YSc2Ga2N5 (I4mm)

This crystal was built from YSc2In2N5 (I4mm; itself made from ScN by substitution) by replacing In by Ga.

Method
The geometry is from PBEsol (Quantum ESPRESSO, 80 Ry cutoff) under symmetry constraints. Single-point runs followed with revTPSS (VASP). Values from the machine-learned potential PET-MAD-S 1.6 and LDA (VASP) follow a separate relaxation.

Computing times, on virtual CPUs of a shared server
Method | k-points | One run
PBEsol (Quantum ESPRESSO) | 7×7×7 | 2.7 min on 8 CPUs
LDA (VASP) | 7×7×7 | not given
revTPSS (VASP) | 7×7×7 | not given
PET-MAD-S 1.6 | n/a | under 1 s on 1 CPU
One run is the wall time to compute the 10-atom cell from scratch, at fixed geometry with those k-points, plus any analysis of its bands, orbitals and charges, which differs between methods.

A machine-learned potential finds that this structure, once disturbed, distorts and gains at least 44 meV per atom.

Structure
The crystal is tetragonal (I4mm). Its primitive cell in extended XYZ format, in Å:
10
Lattice="0 -3.1612 0 -3.1612 0 0 1.5806 -1.5806 -11.434" pbc="T T T"
N 0 -3.161 -2.514
N -1.581 -1.581 -4.64
N 0 -3.161 -6.854
N -1.581 -1.581 -9.022
N -1.581 -1.581 -0.252
Sc -1.581 -1.581 -2.408
Sc -1.581 -1.581 -6.741
Y -1.581 -1.581 -11.363
Ga 0 -3.161 -4.52
Ga 0 -3.161 -8.856

Y has 6 N at 2.26 to 2.59 Å; Sc has 6 N at 2.10 to 2.28 Å.

Properties
Method | Band gap (eV) | Formation energy (eV/atom) | Volume per atom (Å³)
PBEsol | 0.08 | −1.170 | 11.43
PET-MAD-S 1.6 | n/a | −1.251 | 11.59
revTPSS | 0.21 | n/a | n/a
LDA | 0.04 | −1.351 | 11.17

Stability
At 0 K, PET-MAD-S 1.6 finds it unstable, with imaginary vibration at the zone centre (down to 146i cm⁻¹).